Relaxed structures: Rb2Pd3Se4

In Rb2Pd3Se4, one Pd atom in 12 (site 2 of 2) was replaced by Fe, Ni or Au. All runs used one cell of 36 atoms, in which the atoms and the lattice relaxed.

Fe substituting for Pd (site 2 of 2) in Rb2Pd3Se4 (Fddd), 1 in 12, spin-polarized, relaxed in r2SCAN (VASP):
{"group": "C222", "cell": {"a": 6.412, "b": 11.068, "c": 27.652}, "sites": [["Fe", "2a", 0, 0, 0], ["Pd", "2c", 0, 0.5, 0.5], ["Pd", "4i", 0, 0, 0.2494], ["Pd", "4j", 0, 0.5, 0.2504], ["Pd", "4k", 0.25, 0.25, 0.0006], ["Pd", "4k", 0.25, 0.25, 0.2499], ["Pd", "4k", 0.25, 0.25, 0.4995], ["Rb", "4i", 0, 0, 0.4249], ["Rb", "4j", 0, 0.5, 0.0758], ["Rb", "4k", 0.25, 0.25, 0.6752], ["Rb", "4k", 0.25, 0.25, 0.8258], ["Se", "8l", 0.0034, 0.1599, 0.9418], ["Se", "8l", 0.0037, 0.3329, 0.5594], ["Se", "8l", 0.2463, 0.083, 0.3092], ["Se", "8l", 0.2464, 0.417, 0.1905]]}

Fe substituting for Pd (site 2 of 2) in Rb2Pd3Se4 (Fddd), 1 in 12, spin-polarized, relaxed in PBEsol (VASP):
{"group": "C222", "cell": {"a": 6.352, "b": 10.932, "c": 27.096}, "sites": [["Fe", "2a", 0, 0, 0], ["Pd", "2c", 0, 0.5, 0.5], ["Pd", "4i", 0, 0, 0.2489], ["Pd", "4j", 0, 0.5, 0.2499], ["Pd", "4k", 0.25, 0.25, 0.0006], ["Pd", "4k", 0.25, 0.25, 0.2494], ["Pd", "4k", 0.25, 0.25, 0.4995], ["Rb", "4i", 0, 0, 0.4249], ["Rb", "4j", 0, 0.5, 0.0744], ["Rb", "4k", 0.25, 0.25, 0.6757], ["Rb", "4k", 0.25, 0.25, 0.8258], ["Se", "8l", 0.0026, 0.1585, 0.941], ["Se", "8l", 0.0031, 0.3329, 0.5604], ["Se", "8l", 0.2469, 0.0829, 0.3098], ["Se", "8l", 0.247, 0.4172, 0.189]]}

Ni substituting for Pd (site 2 of 2) in Rb2Pd3Se4 (Fddd), 1 in 12, relaxed in r2SCAN (VASP):
{"group": "C222", "cell": {"a": 6.405, "b": 11.08, "c": 27.586}, "sites": [["Ni", "2a", 0, 0, 0], ["Pd", "2c", 0, 0.5, 0.5], ["Pd", "4i", 0, 0, 0.2486], ["Pd", "4j", 0, 0.5, 0.2496], ["Pd", "4k", 0.25, 0.25, 0.0006], ["Pd", "4k", 0.25, 0.25, 0.2491], ["Pd", "4k", 0.25, 0.25, 0.4995], ["Rb", "4i", 0, 0, 0.4244], ["Rb", "4j", 0, 0.5, 0.0745], ["Rb", "4k", 0.25, 0.25, 0.6754], ["Rb", "4k", 0.25, 0.25, 0.8269], ["Se", "8l", 0.0036, 0.3331, 0.5595], ["Se", "8l", 0.004, 0.1564, 0.9428], ["Se", "8l", 0.2463, 0.4168, 0.1896], ["Se", "8l", 0.2463, 0.0831, 0.3086]]}

Ni substituting for Pd (site 2 of 2) in Rb2Pd3Se4 (Fddd), 1 in 12, relaxed in PBEsol (VASP):
{"group": "C222", "cell": {"a": 6.351, "b": 10.985, "c": 26.957}, "sites": [["Ni", "2a", 0, 0, 0], ["Pd", "2c", 0, 0.5, 0.5], ["Pd", "4i", 0, 0, 0.2482], ["Pd", "4j", 0, 0.5, 0.2492], ["Pd", "4k", 0.25, 0.25, 0.0006], ["Pd", "4k", 0.25, 0.25, 0.2487], ["Pd", "4k", 0.25, 0.25, 0.4995], ["Rb", "4i", 0, 0, 0.4253], ["Rb", "4j", 0, 0.5, 0.0737], ["Rb", "4k", 0.25, 0.25, 0.6767], ["Rb", "4k", 0.25, 0.25, 0.8268], ["Se", "8l", 0.0032, 0.3332, 0.5606], ["Se", "8l", 0.0032, 0.156, 0.9419], ["Se", "8l", 0.2467, 0.0832, 0.3093], ["Se", "8l", 0.2468, 0.4167, 0.1882]]}

Au substituting for Pd (site 2 of 2) in Rb2Pd3Se4 (Fddd), 1 in 12, relaxed in r2SCAN (VASP):
{"group": "C222", "cell": {"a": 6.393, "b": 11.247, "c": 27.699}, "sites": [["Au", "2a", 0, 0, 0], ["Pd", "2c", 0, 0.5, 0.5], ["Pd", "4i", 0, 0, 0.2508], ["Pd", "4j", 0, 0.5, 0.2518], ["Pd", "4k", 0.25, 0.25, 0.0006], ["Pd", "4k", 0.25, 0.25, 0.2513], ["Pd", "4k", 0.25, 0.25, 0.4995], ["Rb", "4i", 0, 0, 0.4254], ["Rb", "4j", 0, 0.5, 0.0778], ["Rb", "4k", 0.25, 0.25, 0.6737], ["Rb", "4k", 0.25, 0.25, 0.8225], ["Se", "8l", 0.0037, 0.3343, 0.5589], ["Se", "8l", 0.0044, 0.1754, 0.939], ["Se", "8l", 0.2466, 0.0843, 0.3102], ["Se", "8l", 0.2467, 0.4156, 0.1924]]}

Au substituting for Pd (site 2 of 2) in Rb2Pd3Se4 (Fddd), 1 in 12, relaxed in PBEsol (VASP):
{"group": "C222", "cell": {"a": 6.331, "b": 11.152, "c": 27.127}, "sites": [["Au", "2a", 0, 0, 0], ["Pd", "2c", 0, 0.5, 0.5], ["Pd", "4i", 0, 0, 0.251], ["Pd", "4j", 0, 0.5, 0.2519], ["Pd", "4k", 0.25, 0.25, 0.0007], ["Pd", "4k", 0.25, 0.25, 0.2515], ["Pd", "4k", 0.25, 0.25, 0.4995], ["Rb", "4i", 0, 0, 0.4259], ["Rb", "4j", 0, 0.5, 0.0773], ["Rb", "4k", 0.25, 0.25, 0.6741], ["Rb", "4k", 0.25, 0.25, 0.8211], ["Se", "8l", 0.0032, 0.3346, 0.5598], ["Se", "8l", 0.0044, 0.1751, 0.9381], ["Se", "8l", 0.2473, 0.0845, 0.3112], ["Se", "8l", 0.2473, 0.4153, 0.1916]]}
